Relaxed structures: SrO2

Hydrostatic pressure was applied to SrO2. The atoms and the lattice relaxed at each pressure.

SrO2 (I4/mmm), unstable to distortion according to a learned potential, relaxed in HSE06 (VASP):
{"group": "I4/mmm", "cell": {"a": 3.547, "c": 6.706}, "sites": [["O", "4e", 0, 0, 0.39], ["Sr", "2a", 0, 0, 0]]}

SrO2 (I4/mmm), at 3 GPa, relaxed in HSE06 (VASP):
{"group": "I4/mmm", "cell": {"a": 3.515, "c": 6.598}, "sites": [["O", "4e", 0, 0, 0.3886], ["Sr", "2a", 0, 0, 0]]}

SrO2 (I4/mmm), at 3 GPa, relaxed in PBEsol (VASP):
{"group": "I4/mmm", "cell": {"a": 3.492, "c": 6.537}, "sites": [["O", "4e", 0, 0, 0.3866], ["Sr", "2a", 0, 0, 0]]}

SrO2 (I4/mmm), at 3 GPa, relaxed in r2SCAN (VASP):
{"group": "I4/mmm", "cell": {"a": 3.514, "c": 6.598}, "sites": [["O", "4e", 0, 0, 0.3867], ["Sr", "2a", 0, 0, 0]]}

SrO2 (I4/mmm), at 3 GPa, relaxed in LDA (SIESTA):
{"group": "I4/mmm", "cell": {"a": 3.446, "c": 6.412}, "sites": [["O", "4e", 0, 0, 0.3854], ["Sr", "2a", 0, 0, 0]]}

SrO2 (I4/mmm), at 6 GPa, relaxed in HSE06 (VASP):
{"group": "I4/mmm", "cell": {"a": 3.486, "c": 6.515}, "sites": [["O", "4e", 0, 0, 0.3875], ["Sr", "2a", 0, 0, 0]]}

SrO2 (I4/mmm), at 6 GPa, relaxed in PBEsol (VASP):
{"group": "I4/mmm", "cell": {"a": 3.463, "c": 6.462}, "sites": [["O", "4e", 0, 0, 0.3856], ["Sr", "2a", 0, 0, 0]]}

SrO2 (I4/mmm), at 6 GPa, relaxed in r2SCAN (VASP):
{"group": "I4/mmm", "cell": {"a": 3.485, "c": 6.524}, "sites": [["O", "4e", 0, 0, 0.3858], ["Sr", "2a", 0, 0, 0]]}

SrO2 (I4/mmm), at 6 GPa, relaxed in LDA (SIESTA):
{"group": "I4/mmm", "cell": {"a": 3.421, "c": 6.355}, "sites": [["O", "4e", 0, 0, 0.3847], ["Sr", "2a", 0, 0, 0]]}

SrO2 (I4/mmm), at 9 GPa, relaxed in HSE06 (VASP):
{"group": "I4/mmm", "cell": {"a": 3.459, "c": 6.448}, "sites": [["O", "4e", 0, 0, 0.3866], ["Sr", "2a", 0, 0, 0]]}

SrO2 (I4/mmm), at 9 GPa, relaxed in PBEsol (VASP):
{"group": "I4/mmm", "cell": {"a": 3.437, "c": 6.401}, "sites": [["O", "4e", 0, 0, 0.3848], ["Sr", "2a", 0, 0, 0]]}

SrO2 (I4/mmm), at 9 GPa, relaxed in r2SCAN (VASP):
{"group": "I4/mmm", "cell": {"a": 3.458, "c": 6.462}, "sites": [["O", "4e", 0, 0, 0.385], ["Sr", "2a", 0, 0, 0]]}

SrO2 (I4/mmm), at 9 GPa, relaxed in LDA (SIESTA):
{"group": "I4/mmm", "cell": {"a": 3.398, "c": 6.306}, "sites": [["O", "4e", 0, 0, 0.3841], ["Sr", "2a", 0, 0, 0]]}

SrO2 (I4/mmm), at 12 GPa, relaxed in HSE06 (VASP):
{"group": "I4/mmm", "cell": {"a": 3.434, "c": 6.392}, "sites": [["O", "4e", 0, 0, 0.3859], ["Sr", "2a", 0, 0, 0]]}

SrO2 (I4/mmm), at 12 GPa, relaxed in PBEsol (VASP):
{"group": "I4/mmm", "cell": {"a": 3.413, "c": 6.348}, "sites": [["O", "4e", 0, 0, 0.3841], ["Sr", "2a", 0, 0, 0]]}

SrO2 (I4/mmm), at 12 GPa, relaxed in r2SCAN (VASP):
{"group": "I4/mmm", "cell": {"a": 3.434, "c": 6.409}, "sites": [["O", "4e", 0, 0, 0.3844], ["Sr", "2a", 0, 0, 0]]}

SrO2 (I4/mmm), at 12 GPa, relaxed in LDA (SIESTA):
{"group": "I4/mmm", "cell": {"a": 3.377, "c": 6.262}, "sites": [["O", "4e", 0, 0, 0.3835], ["Sr", "2a", 0, 0, 0]]}
